Orthorhombic BaSrAg2PAs from first principles

BaSrAg2PAs was derived from Sr2Au2PAs (P-6m2) by replacing Au by Ag, then replacing 50% of the Sr by Ba in an ordered pattern.

Structure relaxed by r2SCAN in our DFT code. Also run on that structure: the hybrid HSE06 (VASP). Relaxed separately: PBEsol (our DFT code) and the machine-learned potential PET-OMat-S.

Computing times, on virtual CPUs of a shared AMD EPYC server
Method | k-points | One run
r2SCAN (our DFT code) | 6×6×6 | 2.5 min on 2 CPUs
PBEsol (our DFT code) | 6×6×6 | 2.9 min on 1 CPU
mBJ (VASP) | 6×6×6 | not given
HISS (our DFT code) | 4×4×4 | 2.9 min on 4 CPUs
HSE06 (VASP) | 3×3×3 | not given
PET-OMat-S | n/a | under 1 s on 1 CPU
One run is the wall time to compute the 12-atom cell from scratch, at fixed geometry with those k-points, plus any analysis of its bands, orbitals and charges, which differs between methods. Semilocal runs correct the energies, forces and stresses of HISS (our DFT code) for a coarse k-mesh, and a single run's time leaves them out.

The formation energy's elemental references include orthorhombic P.

Orthorhombic, Imm2 (No. 44), with a = 4.521 Å, b = 17.352 Å, c = 7.842 Å
P 4d (0, 0.2523, 0.335)
As 2b (1/2, 0, 0.163), 2a (0, 0, 0.671)
Ba 4d (0, 0.3732, 0.001)
Sr 4d (0, 0.1264, 0.997)
Ag 4d (0, 0.2509, 0.667), 2a (0, 0, 0.330), 2b (0, 1/2, 0.336)

At 0 K, r2SCAN finds no imaginary vibration at the zone centre. Its r2SCAN energy of mixing from Sr2Ag2PAs and Ba2Ag2PAs in the P-6m2 structure is +10 meV/atom.

Property | Method and value
Band gap (eV) | r2SCAN gives 0.38, HSE06 gives 0.68, PBEsol gives 0.02
Formation energy (eV/atom) | r2SCAN gives −0.900, PBEsol gives −0.785, PET-OMat-S gives −0.755
Volume per atom (Å³) | r2SCAN gives 25.63, PBEsol gives 24.65, PET-OMat-S gives 26.22
Bulk modulus (GPa) | PBEsol gives 57, PET-OMat-S gives 49
Harmonic-mean electron mass (m_e) | r2SCAN gives 0.052
Harmonic-mean hole mass (m_e) | r2SCAN gives 0.08
Shear modulus (GPa) | PBEsol gives 34, PET-OMat-S gives 29
Debye temperature from elasticity (K) | PBEsol gives 269, PET-OMat-S gives 250

In r2SCAN the gap is direct in this ordered cell. The hybrid HISS in our DFT code disagrees on the band gap, giving 0.98 eV.